Crystal record: Pt6Co5Si (Cmmm)

This crystal was modelled from Pt6Ni5Si (Cmmm) by replacing Ni by Co. The last r2SCAN run on this cell left a force of 0.18 eV/Å and a stress of 1.7 GPa, so it isn't at rest in the electronic state that this run found.

Method
The geometry is from r2SCAN (our DFT code, 500 eV cutoff) under symmetry constraints. Single-point runs followed with the hybrid HSE06 (our DFT code). Values from PBEsol (our DFT code) follow a separate relaxation.

Computing times, on virtual CPUs of a shared AMD EPYC server
Method | k-points | One run
r2SCAN (our DFT code) | 9×9×5 | 3.2 min on 2 CPUs
r2SCAN (VASP) | 9×9×5 | not given
PBEsol (our DFT code) | 9×9×5 | 2 min on 2 CPUs
r2SCAN (our DFT code, second run) | 9×9×5 | 2.2 min on 2 CPUs
HSE06 (our DFT code) | 9×9×5 | 3.2 min on 16 CPUs
HISS (our DFT code) | 9×9×5 | 2.1 min on 16 CPUs
PBEsol+DMFT (w2dynamics) | 10×10×6 | not given
One run is the wall time to compute the 12-atom cell from scratch, at fixed geometry with those k-points, plus any analysis of its bands, orbitals and charges, which differs between methods. DMFT's k-points and times are for primitive cells, which can have fewer atoms, and one run covers its bands and all the iterations of its loop.

r2SCAN tends to overstate a metal's moments. HSE06 tends to make a metal's bands too wide and its moments too large, so a GGA is often nearer to measurement. The density of states is a broadened average over interpolated bands, and can be 20% or more from the value at the Fermi level itself. Bulk Pt6Co5Si was computed with parallel spins. At its relaxed geometry under PBEsol, the lower of two antiparallel starts ends about 20 meV per magnetic atom higher, and no other order was tried.

Structure
The crystal is orthorhombic (Cmmm). Its primitive cell in extended XYZ format, in Å:
12
Lattice="1.9187 -5.8135 0 1.9187 5.8135 0 0 0 7.2295" pbc="T T T"
Si 0 0 3.615
Co 0 0 0
Co 1.919 -1.877 0
Co 1.919 1.877 0
Co 1.919 -2.121 3.615
Co 1.919 2.121 3.615
Pt 1.919 0 2.003
Pt 1.919 0 5.226
Pt 1.919 -3.89 1.785
Pt 1.919 3.89 5.444
Pt 1.919 3.89 1.785
Pt 1.919 -3.89 5.444

Properties
Property | r2SCAN | HSE06 | PBEsol
Formation energy (eV/atom) | −0.235 | n/a | −0.176
Spin moment per atom (μB) | 1.00 | 1.03 | 0.89
Volume per atom (Å³) | 13.44 | n/a | 13.02
Density of states within 0.4 eV of E_F (states/eV per atom) | 0.72 | 0.30 | 1.08

It has no band gap in r2SCAN, and the states at the Fermi level are mainly Co d and Pt d. It has none in HSE06 or HISS either. Dynamical mean-field theory (PBEsol+DMFT in w2dynamics; U = 7.3 eV and J = 0.88 eV on Co d) describes the paramagnet at 600 K. Such results depend on U and J. The paramagnet is a metal whose quasiparticles are damped, so its mass enhancement is rough. It has a mass enhancement of 4.2 and unscreened d moments of up to 1.6 μB.

Stability
At 0 K, the machine-learned potential PET-OMat-S finds it unstable, with imaginary vibration in a supercell of 48 atoms (down to 31i cm⁻¹).